Orthorhombic Sn7Si3 from first principles

The starting structure is that of Sn (I4_1/amd), with 3/10 of the Sn replaced by Si in one ordered arrangement.

The geometry is from PBEsol (VASP, 450 eV cutoff) under symmetry constraints. Values from the machine-learned potential PET-OMAD-S follow a separate relaxation.

Computing times, on virtual CPUs of a shared server
Method | k-points | One run
PBEsol (VASP) | 8×8×8 | 3.3 min on 4 CPUs
r2SCAN+SOC (VASP) | 8×8×8 | 12 min on 16 CPUs
PET-OMAD-S | n/a | under 1 s on 1 CPU
One run is the wall time to compute the 10-atom cell from scratch, at fixed geometry with those k-points, plus any analysis of its bands, orbitals and charges, which differs between methods.

A machine-learned potential finds that this structure, once disturbed, distorts and gains at least 10 meV per atom. The density of states is a broadened average over interpolated bands, and can be 20% or more from the value at the Fermi level itself. The k-mesh alone can make changes of about 3% in the density of states, so its trend here is hardly resolved.

The crystal is orthorhombic (Imm2). Its primitive cell in extended XYZ format, in Å:
10
Lattice="-3.8112 0 0 0 -5.6886 0 -1.9056 2.8443 11.0425" pbc="T T T"
Si -1.429 -2.844 2.693
Si -3.335 -2.844 4.226
Si -3.335 -2.844 8.5
Sn -3.335 -2.844 0.618
Sn -5.24 -2.844 10.439
Sn -1.429 0 1.961
Sn -3.335 0 4.408
Sn -1.429 0 6.816
Sn -1.429 -2.844 6.387
Sn -3.335 0 9.163

At 0 K, PET-OMAD-S finds a vibration that is very soft or unstable. In PBEsol it is unstable against its elements.

Property | PBEsol | PET-OMAD-S
Formation energy (eV/atom) | 0.153 | 0.157
Volume per atom (Å³) | 23.94 | 23.88
Bulk modulus (GPa) | n/a | 60
Density of states at E_F (states/eV per atom) | 0.51 | n/a

It has no band gap in PBEsol. Local-orbital vdW-DF in the program SIESTA disagrees on the volume per atom, giving 27.69 Å³. The tight-binding model GFN1-xTB has no result, as it relaxes the parent to another structure.